Relaxed structures: Si8CGe7

The amount of Ga in Si8CGe7 was varied, by putting it in place of one Si atom (site 4 of 8) in cells of 32 and 16 atoms. In each cell the atoms and the lattice relaxed.

Si8CGe7 (Pm), relaxed in r2SCAN+SOC:
{"group": "Pm", "cell": {"a": 6.625, "b": 3.826, "c": 12.668, "beta": 99.99}, "sites": [["C", "1a", 0.8038, 0, 0.4342], ["Ge", "1a", 0.0551, 0, 0.1952], ["Ge", "1a", 0.3125, 0, 0.937], ["Ge", "1a", 0.5683, 0, 0.6794], ["Ge", "1b", 0.051, 0.5, 0.6768], ["Ge", "1b", 0.3169, 0.5, 0.4374], ["Ge", "1b", 0.5734, 0.5, 0.199], ["Ge", "1b", 0.8128, 0.5, 0.9385], ["Si", "1a", 0.248, 0, 0.7405], ["Si", "1a", 0.5384, 0, 0.4885], ["Si", "1a", 0.7558, 0, 0.2782], ["Si", "1a", 0.9983, 0, 0.0044], ["Si", "1b", 0.2508, 0.5, 0.2504], ["Si", "1b", 0.5051, 0.5, 0.0059], ["Si", "1b", 0.7492, 0.5, 0.7503], ["Si", "1b", 0.9605, 0.5, 0.4843]]}

Si8CGe7 (Pm), relaxed in HSEsol:
{"group": "Pm", "cell": {"a": 6.586, "b": 3.799, "c": 12.599, "beta": 99.98}, "sites": [["C", "1a", 0.8051, 0, 0.4346], ["Ge", "1a", 0.0544, 0, 0.1952], ["Ge", "1a", 0.3125, 0, 0.9369], ["Ge", "1a", 0.5682, 0, 0.679], ["Ge", "1b", 0.0504, 0.5, 0.6767], ["Ge", "1b", 0.3168, 0.5, 0.4374], ["Ge", "1b", 0.5737, 0.5, 0.1992], ["Ge", "1b", 0.8128, 0.5, 0.9385], ["Si", "1a", 0.2479, 0, 0.7404], ["Si", "1a", 0.5392, 0, 0.4883], ["Si", "1a", 0.756, 0, 0.2787], ["Si", "1a", 0.9984, 0, 0.0044], ["Si", "1b", 0.2505, 0.5, 0.2501], ["Si", "1b", 0.5052, 0.5, 0.006], ["Si", "1b", 0.7489, 0.5, 0.7504], ["Si", "1b", 0.9601, 0.5, 0.4842]]}

Ga substituting for Si (site 4 of 8) in Si8CGe7 (Pm), 6.25% Ga, relaxed in r2SCAN:
32
Lattice="6.6351 3.8144 0.0075 6.6351 -3.8144 0.0075 -4.4376 0 -12.5469" pbc="T T T"
Ge 3.308 -1.904 -11.76
Ge -0.013 0 -11.774
Ge 3.308 1.904 -11.76
Ge 6.62 0 -11.738
Si 3.303 -1.918 -9.404
Si 3.303 1.918 -9.404
Ga -0.034 0 -9.321
Si 6.632 0 -9.277
Ge 1.159 -1.909 -8.464
Ge -2.293 0 -8.496
Ge 4.359 0 -8.516
Ge 1.159 1.909 -8.464
Si 1.332 -1.929 -6.078
Si 4.133 0 -6.125
Si 10.747 0 -6.115
Si 1.332 1.929 -6.078
Ge 5.498 -1.911 -5.48
Ge 5.498 1.911 -5.48
C 2.265 0 -5.434
C 8.886 0 -5.412
Si 2.236 0 -3.49
Si 8.865 0 -3.482
Si 5.519 -1.906 -3.141
Si 5.519 1.906 -3.141
Ge 3.266 -1.914 -2.49
Ge 3.266 1.914 -2.49
Ge 0.068 0 -2.443
Ge 6.709 0 -2.439
Si 3.299 -1.902 -0.087
Si 0.02 0 -0.055
Si 6.65 0 -0.064
Si 3.299 1.902 -0.087

Ga substituting for Si (site 4 of 8) in Si8CGe7 (Pm), 6.25% Ga, relaxed in PBEsol:
32
Lattice="6.6225 3.8055 0.0056 6.6225 -3.8055 0.0056 -4.4256 0 -12.5357" pbc="T T T"
Ge 3.305 -1.9 -11.753
Ge -0.009 0 -11.758
Ge 3.305 1.9 -11.753
Ge 6.61 0 -11.722
Si 3.299 -1.913 -9.401
Si 3.299 1.913 -9.401
Ga -0.032 0 -9.306
Si 6.627 0 -9.263
Ge -2.287 0 -8.481
Ge 4.353 0 -8.506
Ge 1.163 -1.901 -8.442
Ge 1.163 1.901 -8.442
Si 1.354 -1.923 -6.056
Si 4.117 0 -6.118
Si 10.716 0 -6.107
Si 1.354 1.923 -6.056
Ge 5.496 -1.907 -5.491
Ge 5.496 1.907 -5.491
C 2.254 0 -5.438
C 8.862 0 -5.416
Si 2.23 0 -3.5
Si 8.847 0 -3.493
Si 5.505 -1.902 -3.148
Si 5.505 1.902 -3.148
Ge 3.253 -1.909 -2.491
Ge 3.253 1.909 -2.491
Ge 0.07 0 -2.446
Ge 6.699 0 -2.444
Si 3.293 -1.898 -0.091
Si 0.018 0 -0.061
Si 6.635 0 -0.072
Si 3.293 1.898 -0.091

Ga substituting for Si (site 4 of 8) in Si8CGe7 (Pm), 6.25% Ga, relaxed in r2SCAN+SOC:
32
Lattice="6.6337 3.8151 0.0069 6.6337 -3.8151 0.0069 -4.4354 0 -12.5454" pbc="T T T"
Ge 3.309 -1.905 -11.76
Ge -0.012 0 -11.774
Ge 3.309 1.905 -11.76
Ge 6.619 0 -11.738
Si 3.303 -1.918 -9.403
Si 3.303 1.918 -9.403
Ga -0.032 0 -9.32
Si 6.632 0 -9.277
Ge 1.159 -1.909 -8.464
Ge -2.291 0 -8.495
Ge 4.359 0 -8.516
Ge 1.159 1.909 -8.464
Si 1.332 -1.929 -6.077
Si 4.133 0 -6.125
Si 10.746 0 -6.116
Si 1.332 1.929 -6.077
Ge 5.497 -1.911 -5.48
Ge 5.497 1.911 -5.48
C 2.265 0 -5.434
C 8.885 0 -5.412
Si 2.235 0 -3.49
Si 8.864 0 -3.483
Si 5.518 -1.907 -3.142
Si 5.518 1.907 -3.142
Ge 3.265 -1.914 -2.49
Ge 3.265 1.914 -2.49
Ge 0.068 0 -2.443
Ge 6.708 0 -2.44
Si 3.299 -1.902 -0.087
Si 0.021 0 -0.055
Si 6.648 0 -0.064
Si 3.299 1.902 -0.087

Ga substituting for Si (site 4 of 8) in Si8CGe7 (Pm), 6.25% Ga, relaxed in HSE06:
32
Lattice="6.6435 3.807 0.0107 6.6435 -3.807 0.0107 -4.4492 0 -12.5743" pbc="T T T"
Ge 3.307 -1.901 -11.784
Ge -0.018 0 -11.807
Ge 6.623 0 -11.76
Ge 3.307 1.901 -11.784
Si 3.305 -1.913 -9.427
Si 3.305 1.913 -9.427
Ga -0.046 0 -9.348
Si 6.633 0 -9.296
Ge 1.167 -1.907 -8.472
Ge -2.308 0 -8.503
Ge 4.36 0 -8.524
Ge 1.167 1.907 -8.472
Si 1.337 -1.924 -6.081
Si 4.13 0 -6.132
Si 10.75 0 -6.115
Si 1.337 1.924 -6.081
Ge 5.502 -1.908 -5.484
Ge 5.502 1.908 -5.484
C 2.262 0 -5.444
C 8.891 0 -5.417
Si 2.237 0 -3.503
Si 8.874 0 -3.491
Si 5.524 -1.903 -3.144
Si 5.524 1.903 -3.144
Ge 3.269 -1.911 -2.496
Ge 3.269 1.911 -2.496
Ge 0.071 0 -2.449
Ge 6.721 0 -2.443
Si 3.3 -1.9 -0.092
Si 0.019 0 -0.059
Si 6.659 0 -0.066
Si 3.3 1.9 -0.092

Ga substituting for Si (site 4 of 8) in Si8CGe7 (Pm), 6.25% Ga, relaxed in HSEsol:
32
Lattice="6.5999 3.779 0.01 6.5999 -3.779 0.01 -4.4188 0 -12.4957" pbc="T T T"
Ge 3.287 -1.887 -11.71
Ge -0.016 0 -11.727
Ge 6.581 0 -11.683
Ge 3.287 1.887 -11.71
Si 3.284 -1.899 -9.368
Si 3.284 1.899 -9.368
Ga -0.043 0 -9.288
Si 6.591 0 -9.237
Ge -2.285 0 -8.451
Ge 4.334 0 -8.471
Ge 1.159 -1.89 -8.419
Ge 1.159 1.89 -8.419
Si 4.104 0 -6.095
Si 10.681 0 -6.08
Si 1.33 -1.907 -6.044
Si 1.33 1.907 -6.044
Ge 5.471 -1.894 -5.454
Ge 5.471 1.894 -5.454
C 2.242 0 -5.415
C 8.829 0 -5.389
Si 2.22 0 -3.481
Si 8.815 0 -3.471
Si 5.486 -1.888 -3.127
Si 5.486 1.888 -3.127
Ge 3.246 -1.896 -2.479
Ge 3.246 1.896 -2.479
Ge 0.071 0 -2.432
Ge 6.678 0 -2.427
Si 3.278 -1.886 -0.091
Si 0.017 0 -0.059
Si 6.613 0 -0.066
Si 3.278 1.886 -0.091

Ga substituting for Si (site 4 of 8) in Si8CGe7 (Pm), 12.5% Ga, relaxed in r2SCAN:
16
Lattice="0 -3.7847 0 6.6625 0 0.0204 -2.1825 0 12.6248" pbc="T T T"
Ge 1.117 -1.892 0.784
Ge 4.44 0 0.768
Si 1.116 -1.892 3.154
Ga 4.408 0 3.235
Ge 2.15 0 4.093
Ge 5.669 -1.892 4.17
Si -0.838 -1.892 6.53
Si 1.94 0 6.472
Ge 3.337 -1.892 7.119
C 0.081 0 7.185
Si 0.052 0 9.116
Si 3.348 -1.892 9.463
Ge 1.095 -1.892 10.124
Ge 4.556 0 10.184
Si 1.122 -1.892 12.52
Si 4.488 0 12.567

Ga substituting for Si (site 4 of 8) in Si8CGe7 (Pm), 12.5% Ga, relaxed in PBEsol:
16
Lattice="0 -3.777 0 6.6442 0 0.0168 -2.1832 0 12.6194" pbc="T T T"
Ge 1.114 -1.889 0.782
Ge 4.427 0 0.776
Si 1.11 -1.889 3.147
Ga 4.402 0 3.242
Ge 2.141 0 4.096
Ge 5.651 -1.889 4.179
Si -0.818 -1.889 6.543
Si 1.918 0 6.472
Ge 3.33 -1.889 7.099
C 0.067 0 7.175
Si 0.046 0 9.1
Si 3.331 -1.889 9.447
Ge 1.079 -1.889 10.117
Ge 4.54 0 10.172
Si 1.113 -1.889 12.51
Si 4.467 0 12.551

Ga substituting for Si (site 4 of 8) in Si8CGe7 (Pm), 12.5% Ga, relaxed in r2SCAN+SOC:
16
Lattice="0 -3.7858 0 6.6608 0 0.0199 -2.1829 0 12.6233" pbc="T T T"
Ge 1.117 -1.893 0.784
Ge 4.438 0 0.767
Si 1.116 -1.893 3.153
Ga 4.408 0 3.234
Ge 2.149 0 4.092
Ge 5.666 -1.893 4.169
Si -0.838 -1.893 6.53
Si 1.939 0 6.471
Ge 3.335 -1.893 7.118
C 0.08 0 7.184
Si 0.052 0 9.115
Si 3.347 -1.893 9.462
Ge 1.094 -1.893 10.122
Ge 4.554 0 10.182
Si 1.121 -1.893 12.518
Si 4.486 0 12.565

Ga substituting for Si (site 4 of 8) in Si8CGe7 (Pm), 12.5% Ga, relaxed in HSE06:
16
Lattice="0 -3.7686 0 6.6861 0 0.0294 -2.1732 0 12.6595" pbc="T T T"
Ge 1.12 -1.884 0.783
Ge 4.455 0 0.755
Si 1.131 -1.884 3.155
Ga 4.4 0 3.229
Ge 2.151 0 4.125
Ge 5.721 -1.884 4.208
Si 1.952 0 6.506
Si -0.82 -1.884 6.568
Ge 3.361 -1.884 7.154
C 0.091 0 7.211
Si 0.065 0 9.142
Si 3.373 -1.884 9.499
Ge 1.117 -1.884 10.15
Ge 4.593 0 10.218
Si 1.132 -1.884 12.548
Si 4.518 0 12.604

Ga substituting for Si (site 4 of 8) in Si8CGe7 (Pm), 12.5% Ga, relaxed in HSEsol:
16
Lattice="0 -3.7402 0 6.6385 0 0.0276 -2.1608 0 12.5786" pbc="T T T"
Ge 1.113 -1.87 0.78
Ge 4.423 0 0.76
Si 1.121 -1.87 3.134
Ga 4.374 0 3.211
Ge 2.141 0 4.097
Ge 5.675 -1.87 4.177
Si -0.817 -1.87 6.523
Si 1.938 0 6.461
Ge 3.339 -1.87 7.102
C 0.083 0 7.159
Si 0.06 0 9.082
Si 3.345 -1.87 9.435
Ge 1.105 -1.87 10.087
Ge 4.558 0 10.153
Si 1.121 -1.87 12.469
Si 4.481 0 12.522
